Trigonal LaInCN2O2 from first principles

This crystal was built from LaYCN2O2 (P3m1) by replacing Y by In.

Method
Structure relaxed by r2SCAN in our DFT code. Also run on that structure: the hybrid HSE06 (VASP) and RPA@r2SCAN (VASP). Relaxed separately: PBEsol (our DFT code).

Computing times, on virtual CPUs of a shared AMD EPYC server
Method | k-points | One run
r2SCAN (our DFT code) | 7×7×3 | 20 s on 1 CPU
PBEsol (our DFT code) | 7×7×3 | 13 s on 1 CPU
r2SCAN+rVV10 (our DFT code) | 7×7×3 | 11 s on 1 CPU
PBE0 (VASP) | 4×4×2 | not given
HSE06 (VASP) | 4×4×2 | not given
RPA@r2SCAN (VASP) | n/a | not given
One run is the wall time to compute the 7-atom cell from scratch, at fixed geometry with those k-points, plus any analysis of its bands, orbitals and charges, which differs between methods. The RPA's time for a cell covers about twenty starts of its program, on the primitive cell and several k-meshes, which count as one run.

The formation energy's elemental references include diamond-cubic C. The RPA's numerical error is about 5 meV per atom in a crystal with a clear gap and 15 in one without, or at times three times that, so it doesn't resolve smaller differences.

Structure
Trigonal, P3m1 (No. 156), with a = 3.767 Å, c = 8.339 Å
C 1a (0, 0, 0.669)
N 1a (0, 0, 0.521), 1a (0, 0, 0.816)
O 1b (1/3, 2/3, 0.304), 1c (2/3, 1/3, 0.092)
In 1c (2/3, 1/3, 0.365)
La 1b (1/3, 2/3, 0.001)

La has 3 N at 2.66 and 4 O at 2.30 to 2.52 Å; In has 3 N at 2.54 and 4 O at 2.23 to 2.28 Å.

Properties
Property | r2SCAN | HSE06 | PBEsol | RPA@r2SCAN
Band gap (eV) | 2.70 | 3.61 | 2.29 | n/a
Formation energy (eV/atom) | −1.498 | n/a | −1.347 | −1.385
Volume per atom (Å³) | 14.64 | n/a | 14.46 | n/a
Mean static permittivity | 17.0 | n/a | 17.5 | n/a
Harmonic-mean electron mass (m_e) | 0.712 | n/a | 0.752 | n/a
Long-wavelength refractive index | 2.10 | n/a | 2.21 | n/a

In r2SCAN the gap is indirect; the valence edge is mainly N p and O p.

Stability
At 0 K, r2SCAN finds no imaginary vibration at the zone centre, though PBEsol finds it unstable against strain.